Computed properties of In5P4As (Imm2)

In5P4As was modelled from Al5P4As (Imm2; itself made from AlP by substitution) by replacing Al by In.

Method
We optimised the atoms and lattice with plane-wave PBE in our DFT code, keeping the symmetry. We then ran the hybrid HSE06@PBE (GPAW) on the result. For comparison we relaxed it with the machine-learned potential PET-OMat-S+D3(BJ).

Computing times, on virtual CPUs of a shared Intel Xeon (Granite Rapids) server
Method | k-points | One run
PBE (our DFT code) | 6×6×6 | 4 min on 1 CPU
SCAN (VASP) | 6×6×6 | not given
HSE06@PBE (GPAW) | 3×3×3 | not given
PET-OMat-S+D3(BJ) | n/a | under 1 s on 1 CPU
One run is the wall time to compute the 10-atom cell from scratch, at fixed geometry with those k-points, plus any analysis of its bands, orbitals and charges, which differs between methods.

The formation energy's elemental references include orthorhombic P.

Properties
Band gap (eV): PBE gives 0.19, HSE06@PBE gives 0.83
Formation energy (eV/atom): PBE gives −0.239, PET-OMat-S+D3(BJ) gives −0.180
Volume per atom (Å³): PBE gives 27.05, PET-OMat-S+D3(BJ) gives 26.14
Bulk modulus (GPa): PBE gives 57, PET-OMat-S+D3(BJ) gives 62
Shear modulus (GPa): PBE gives 30, PET-OMat-S+D3(BJ) gives 29

The PBE gap is so narrow that the bands may be crossed or inverted.

Experiment
A sample of this composition has been made, with a cell that fits F-43m (quoted by Kekelidze et al., 2022).

Stability
At 0 K, PBE finds no imaginary vibration at the zone centre.

Structure
{"space_group": "Imm2 (No. 44)", "abc_angstrom": [4.247, 21.23, 5.999], "angles": [90, 90, 90], "sites": [["In", "4d", 0, 0.3968, 0.9968], ["In", "2a", 0, 0, 0.0127], ["In", "4d", 0, 0.1999, 0.9968], ["P", "4d", 0, 0.1015, 0.2506], ["P", "4d", 0, 0.2986, 0.2499], ["As", "2b", 0, 0.5, 0.2492]]}